Relaxed structures: SiN2

In SiN2, one Si atom in 8 was replaced by Cu, Pt or Au. All runs used one cell of 24 atoms, in which the atoms and the lattice relaxed.

SiN2 (Pa-3), relaxed in vdW-DF2 (VASP):
{"group": "Pa-3", "cell": {"a": 4.535}, "sites": [["N", "8c", 0.0961, 0.5961, 0.9039], ["Si", "4a", 0, 0, 0]]}

Cu substituting for Si in SiN2 (Pa-3), 1 in 8, spin-polarized, relaxed in r2SCAN (VASP):
{"group": "R-3", "cell": {"a": 6.315, "c": 15.495}, "sites": [["Cu", "3a", 0, 0, 0], ["N", "6c", 0, 0, 0.2016], ["N", "6c", 0, 0, 0.2974], ["N", "18f", 0.041, 0.2801, 0.0697], ["N", "18f", 0.0416, 0.2688, 0.5673], ["Si", "3b", 0, 0, 0.5], ["Si", "9d", 0, 0.5, 0.5], ["Si", "9e", 0, 0.5, 0]]}

Cu substituting for Si in SiN2 (Pa-3), 1 in 8, spin-polarized, relaxed in PBEsol (VASP):
{"group": "R-3", "cell": {"a": 6.315, "c": 15.499}, "sites": [["Cu", "3a", 0, 0, 0], ["N", "6c", 0, 0, 0.2021], ["N", "6c", 0, 0, 0.297], ["N", "18f", 0.0421, 0.2801, 0.0697], ["N", "18f", 0.0426, 0.2693, 0.5674], ["Si", "3b", 0, 0, 0.5], ["Si", "9d", 0, 0.5, 0.5], ["Si", "9e", 0, 0.5, 0]]}

Cu substituting for Si in SiN2 (Pa-3), 1 in 8, spin-polarized, relaxed in vdW-DF2 (VASP):
{"group": "R-3", "cell": {"a": 6.46, "c": 15.848}, "sites": [["Cu", "3a", 0, 0, 0], ["N", "6c", 0, 0, 0.2014], ["N", "6c", 0, 0, 0.2974], ["N", "18f", 0.041, 0.2819, 0.0701], ["N", "18f", 0.0424, 0.2688, 0.5673], ["Si", "3b", 0, 0, 0.5], ["Si", "9d", 0, 0.5, 0.5], ["Si", "9e", 0, 0.5, 0]]}

Pt substituting for Si in SiN2 (Pa-3), 1 in 8, relaxed in r2SCAN (VASP):
{"group": "R-3", "cell": {"a": 6.369, "c": 15.572}, "sites": [["N", "6c", 0, 0, 0.2012], ["N", "6c", 0, 0, 0.297], ["N", "18f", 0.0389, 0.2664, 0.567], ["N", "18f", 0.0411, 0.2844, 0.0706], ["Pt", "3a", 0, 0, 0], ["Si", "3b", 0, 0, 0.5], ["Si", "9d", 0, 0.5, 0.5], ["Si", "9e", 0, 0.5, 0]]}

Pt substituting for Si in SiN2 (Pa-3), 1 in 8, relaxed in PBEsol (VASP):
{"group": "R-3", "cell": {"a": 6.366, "c": 15.572}, "sites": [["N", "6c", 0, 0, 0.2017], ["N", "6c", 0, 0, 0.2966], ["N", "18f", 0.0397, 0.2668, 0.567], ["N", "18f", 0.0424, 0.284, 0.0705], ["Pt", "3a", 0, 0, 0], ["Si", "3b", 0, 0, 0.5], ["Si", "9d", 0, 0.5, 0.5], ["Si", "9e", 0, 0.5, 0]]}

Pt substituting for Si in SiN2 (Pa-3), 1 in 8, relaxed in vdW-DF2 (VASP):
{"group": "R-3", "cell": {"a": 6.514, "c": 15.923}, "sites": [["N", "6c", 0, 0, 0.2011], ["N", "6c", 0, 0, 0.2971], ["N", "18f", 0.0393, 0.2662, 0.5669], ["N", "18f", 0.0407, 0.2849, 0.0707], ["Pt", "3a", 0, 0, 0], ["Si", "3b", 0, 0, 0.5], ["Si", "9d", 0, 0.5, 0.5], ["Si", "9e", 0, 0.5, 0]]}

Pt substituting for Si in SiN2 (Pa-3), 1 in 8, relaxed in HSE06 (VASP):
{"group": "R-3", "cell": {"a": 6.335, "c": 15.488}, "sites": [["N", "6c", 0, 0, 0.2017], ["N", "6c", 0, 0, 0.2966], ["N", "18f", 0.0399, 0.267, 0.5671], ["N", "18f", 0.0422, 0.2842, 0.0706], ["Pt", "3a", 0, 0, 0], ["Si", "3b", 0, 0, 0.5], ["Si", "9d", 0, 0.5, 0.5], ["Si", "9e", 0, 0.5, 0]]}

Au substituting for Si in SiN2 (Pa-3), 1 in 8, spin-polarized, relaxed in r2SCAN (VASP):
{"group": "R-3", "cell": {"a": 6.401, "c": 15.635}, "sites": [["Au", "3a", 0, 0, 0], ["N", "6c", 0, 0, 0.2009], ["N", "6c", 0, 0, 0.2967], ["N", "18f", 0.0408, 0.2913, 0.0724], ["N", "18f", 0.041, 0.2665, 0.5671], ["Si", "3b", 0, 0, 0.5], ["Si", "9d", 0, 0.5, 0.5], ["Si", "9e", 0, 0.5, 0]]}

Au substituting for Si in SiN2 (Pa-3), 1 in 8, spin-polarized, relaxed in PBEsol (VASP):
{"group": "R-3", "cell": {"a": 6.398, "c": 15.635}, "sites": [["Au", "3a", 0, 0, 0], ["N", "6c", 0, 0, 0.2014], ["N", "6c", 0, 0, 0.2963], ["N", "18f", 0.0417, 0.2669, 0.5672], ["N", "18f", 0.0422, 0.2911, 0.0724], ["Si", "3b", 0, 0, 0.5], ["Si", "9d", 0, 0.5, 0.5], ["Si", "9e", 0, 0.5, 0]]}

Au substituting for Si in SiN2 (Pa-3), 1 in 8, spin-polarized, relaxed in vdW-DF2 (VASP):
{"group": "R-3", "cell": {"a": 6.552, "c": 16.002}, "sites": [["Au", "3a", 0, 0, 0], ["N", "6c", 0, 0, 0.2007], ["N", "6c", 0, 0, 0.2968], ["N", "18f", 0.0407, 0.2925, 0.0727], ["N", "18f", 0.0418, 0.2663, 0.5671], ["Si", "3b", 0, 0, 0.5], ["Si", "9d", 0, 0.5, 0.5], ["Si", "9e", 0, 0.5, 0]]}

Au substituting for Si in SiN2 (Pa-3), 1 in 8, spin-polarized, relaxed in HSE06 (VASP):
{"group": "R-3", "cell": {"a": 6.366, "c": 15.551}, "sites": [["Au", "3a", 0, 0, 0], ["N", "6c", 0, 0, 0.2015], ["N", "6c", 0, 0, 0.2963], ["N", "18f", 0.0416, 0.267, 0.5672], ["N", "18f", 0.0421, 0.2908, 0.0722], ["Si", "3b", 0, 0, 0.5], ["Si", "9d", 0, 0.5, 0.5], ["Si", "9e", 0, 0.5, 0]]}
